Relaxed structures: PtGaSi

One point defect at a time was put into PtGaSi: Si vacancy; Pt-on-Si antisite; Si-on-Ga antisite. The perfect cell has 24 atoms. Its lattice was held, and the atoms relaxed.

PtGaSi (P4/nmm), relaxed in r2SCAN:
{"group": "P4/nmm", "origin": 2, "cell": {"a": 4.078, "c": 5.995}, "sites": [["Ga", "2a", 0.25, 0.75, 0], ["Pt", "2c", 0.25, 0.25, 0.2765], ["Si", "2b", 0.25, 0.75, 0.5]]}

PtGaSi (P4/nmm), relaxed in PBEsol:
{"group": "P4/nmm", "origin": 2, "cell": {"a": 4.077, "c": 5.978}, "sites": [["Ga", "2a", 0.25, 0.75, 0], ["Pt", "2c", 0.25, 0.25, 0.2762], ["Si", "2b", 0.25, 0.75, 0.5]]}

PtGaSi (P4/nmm), relaxed in r2SCAN+rVV10+SOC:
{"group": "P4/nmm", "origin": 2, "cell": {"a": 4.078, "c": 5.914}, "sites": [["Ga", "2a", 0.25, 0.75, 0], ["Pt", "2c", 0.25, 0.25, 0.2762], ["Si", "2b", 0.25, 0.75, 0.5]]}

A neutral Si vacancy in PtGaSi (P4/nmm), 24-atom cell, relaxed in r2SCAN:
{"group": "I-4m2", "cell": {"a": 8.157, "c": 11.99}, "sites": [["Ga", "2c", 0, 0.5, 0.25], ["Ga", "2d", 0, 0.5, 0.75], ["Ga", "4e", 0, 0, 0.2594], ["Ga", "8h", 0.2488, 0.2512, 0.75], ["Pt", "8i", 0, 0.2475, 0.8874], ["Pt", "8i", 0, 0.2604, 0.3874], ["Si", "2a", 0, 0, 0], ["Si", "4f", 0, 0.5, 0.5056], ["Si", "8g", 0.2464, 0.2464, 0.5]]}

A neutral Si vacancy in PtGaSi (P4/nmm), 24-atom cell, relaxed in PBEsol:
{"group": "I-4m2", "cell": {"a": 8.154, "c": 11.956}, "sites": [["Ga", "2c", 0, 0.5, 0.25], ["Ga", "2d", 0, 0.5, 0.75], ["Ga", "4e", 0, 0, 0.2604], ["Ga", "8h", 0.2491, 0.2509, 0.75], ["Pt", "8i", 0, 0.2472, 0.887], ["Pt", "8i", 0, 0.2603, 0.3878], ["Si", "2a", 0, 0, 0], ["Si", "4f", 0, 0.5, 0.5059], ["Si", "8g", 0.2464, 0.2464, 0.5]]}

A neutral Si vacancy in PtGaSi (P4/nmm), 24-atom cell, relaxed in r2SCAN+rVV10+SOC:
{"group": "I-4m2", "cell": {"a": 8.156, "c": 11.827}, "sites": [["Ga", "2a", 0, 0, 0], ["Ga", "2b", 0, 0, 0.5], ["Ga", "4f", 0, 0.5, 0.509], ["Ga", "8g", 0.2487, 0.2487, 0], ["Pt", "8i", 0, 0.241, 0.6368], ["Pt", "8i", 0, 0.2523, 0.1372], ["Si", "2c", 0, 0.5, 0.25], ["Si", "4e", 0, 0, 0.2451], ["Si", "8h", 0.2463, 0.2537, 0.75]]}

A neutral Pt-on-Si antisite in PtGaSi (P4/nmm), 24-atom cell, relaxed in r2SCAN:
{"group": "I-4m2", "cell": {"a": 8.157, "c": 11.99}, "sites": [["Ga", "2a", 0, 0, 0], ["Ga", "2b", 0, 0, 0.5], ["Ga", "4f", 0, 0.5, 0.5024], ["Ga", "8g", 0.2485, 0.2485, 0], ["Pt", "2d", 0, 0.5, 0.75], ["Pt", "8i", 0, 0.235, 0.632], ["Pt", "8i", 0, 0.2489, 0.1384], ["Si", "2c", 0, 0.5, 0.25], ["Si", "4e", 0, 0, 0.2494], ["Si", "8h", 0.2465, 0.2535, 0.75]]}

A neutral Pt-on-Si antisite in PtGaSi (P4/nmm), 24-atom cell, relaxed in PBEsol:
{"group": "I-4m2", "cell": {"a": 8.154, "c": 11.956}, "sites": [["Ga", "2c", 0, 0.5, 0.25], ["Ga", "2d", 0, 0.5, 0.75], ["Ga", "4e", 0, 0, 0.254], ["Ga", "8h", 0.2488, 0.2512, 0.75], ["Pt", "2b", 0, 0, 0.5], ["Pt", "8i", 0, 0.2501, 0.8876], ["Pt", "8i", 0, 0.2654, 0.3826], ["Si", "2a", 0, 0, 0], ["Si", "4f", 0, 0.5, 0.5017], ["Si", "8g", 0.2463, 0.2463, 0.5]]}

A neutral Pt-on-Si antisite in PtGaSi (P4/nmm), 24-atom cell, relaxed in r2SCAN+rVV10+SOC:
{"group": "I-4m2", "cell": {"a": 8.156, "c": 11.827}, "sites": [["Ga", "2a", 0, 0, 0], ["Ga", "2b", 0, 0, 0.5], ["Ga", "4f", 0, 0.5, 0.5042], ["Ga", "8g", 0.2494, 0.2494, 0], ["Pt", "2d", 0, 0.5, 0.75], ["Pt", "8i", 0, 0.2347, 0.6331], ["Pt", "8i", 0, 0.2499, 0.1371], ["Si", "2c", 0, 0.5, 0.25], ["Si", "4e", 0, 0, 0.2477], ["Si", "8h", 0.2476, 0.2524, 0.75]]}

A neutral Si-on-Ga antisite in PtGaSi (P4/nmm), 24-atom cell, relaxed in r2SCAN:
{"group": "I-4m2", "cell": {"a": 8.157, "c": 11.99}, "sites": [["Ga", "2c", 0, 0.5, 0.25], ["Ga", "4e", 0, 0, 0.2496], ["Ga", "8h", 0.2488, 0.2512, 0.25], ["Pt", "8i", 0, 0.2497, 0.3876], ["Pt", "8i", 0, 0.2553, 0.8851], ["Si", "2a", 0, 0, 0], ["Si", "2b", 0, 0, 0.5], ["Si", "2d", 0, 0.5, 0.75], ["Si", "4f", 0, 0.5, 0.0019], ["Si", "8g", 0.2497, 0.2497, 0]]}

A neutral Si-on-Ga antisite in PtGaSi (P4/nmm), 24-atom cell, relaxed in PBEsol:
{"group": "I-4m2", "cell": {"a": 8.154, "c": 11.956}, "sites": [["Ga", "2c", 0, 0.5, 0.25], ["Ga", "4e", 0, 0, 0.2497], ["Ga", "8h", 0.2487, 0.2513, 0.25], ["Pt", "8i", 0, 0.2498, 0.3875], ["Pt", "8i", 0, 0.2553, 0.8848], ["Si", "2a", 0, 0, 0], ["Si", "2b", 0, 0, 0.5], ["Si", "2d", 0, 0.5, 0.75], ["Si", "4f", 0, 0.5, 0.0017], ["Si", "8g", 0.2496, 0.2496, 0]]}

A neutral Si-on-Ga antisite in PtGaSi (P4/nmm), 24-atom cell, relaxed in r2SCAN+rVV10+SOC:
{"group": "I-4m2", "cell": {"a": 8.156, "c": 11.827}, "sites": [["Ga", "2c", 0, 0.5, 0.25], ["Ga", "4e", 0, 0, 0.2496], ["Ga", "8h", 0.2485, 0.2515, 0.25], ["Pt", "8i", 0, 0.2498, 0.3876], ["Pt", "8i", 0, 0.2552, 0.8848], ["Si", "2a", 0, 0, 0], ["Si", "2b", 0, 0, 0.5], ["Si", "2d", 0, 0.5, 0.75], ["Si", "4f", 0, 0.5, 0.0017], ["Si", "8g", 0.2497, 0.2497, 0]]}
